InGaAl10Sb2As10 (Fmm2)

InGaAl10Sb2As10 was modelled from InAl5PAs5 (Pmm2; itself made from AlAs by substitution) by replacing P by Sb, then replacing 50% of the In by Ga in an ordered pattern.

Method
Structure relaxed by r2SCAN in the program VASP. Also run on that structure: the hybrid HSE06 (VASP).

Computing times, on virtual CPUs of a shared AMD EPYC server
Method | k-points | One run
r2SCAN (VASP) | 4×4×4 | 3.5 min on 8 CPUs
TASK (VASP) | 4×4×4 | 28 min on 4 CPUs
HSE06 (VASP) | 2×2×2 | 5 min on 16 CPUs
One run is the wall time to compute the 24-atom cell from scratch, at fixed geometry with those k-points, plus any analysis of its bands, orbitals and charges, which differs between methods.

Spin-orbit coupling is left out of the properties listed below, though the crystal holds Sb.

Structure
data_InGaAl10Sb2As10
_symmetry_space_group_name_H-M 'Fmm2'
_symmetry_Int_Tables_number 42
_cell_length_a 8.191
_cell_length_b 8.202
_cell_length_c 34.681
_cell_angle_alpha 90
_cell_angle_beta 90
_cell_angle_gamma 90
loop_
_atom_site_label
_atom_site_fract_x
_atom_site_fract_y
_atom_site_fract_z
Al1 0.25 0.25 0.0885
Al2 0 0 0.1682
Al3 0 0 0.6691
Al4 0.25 0.25 0.2488
Al5 0 0 0.3285
Al6 0 0 0.8294
Al7 0.25 0.25 0.4094
Sb1 0.2606 0 0.4562
As1 0 0.2386 0.0488
As2 0.2525 0 0.1285
As3 0 0.2489 0.2087
As4 0.251 0 0.2889
As5 0 0.2479 0.3691
Ga1 0 0 0.0056
In1 0 0 0.5056

Properties
Property | Method and value
Band gap (eV) | r2SCAN gives 1.17, HSE06 gives 1.48
Formation energy (eV/atom) | r2SCAN gives −0.523
Volume per atom (Å³) | r2SCAN gives 24.27
Harmonic-mean electron mass (m_e) | r2SCAN gives 0.319

In r2SCAN the valence edge is mainly Sb p; the conduction edge is mainly As s and Al p. PBEsol in the program VASP disagrees on the formation energy, giving −0.341 eV/atom. mBJ in the program VASP has no result, as it failed a test of convergence. The tight-binding model GFN1-xTB has no result, as it failed a test of convergence.

Stability
At 0 K, the machine-learned potential MACE-MPA-0 finds no imaginary vibration at the zone centre.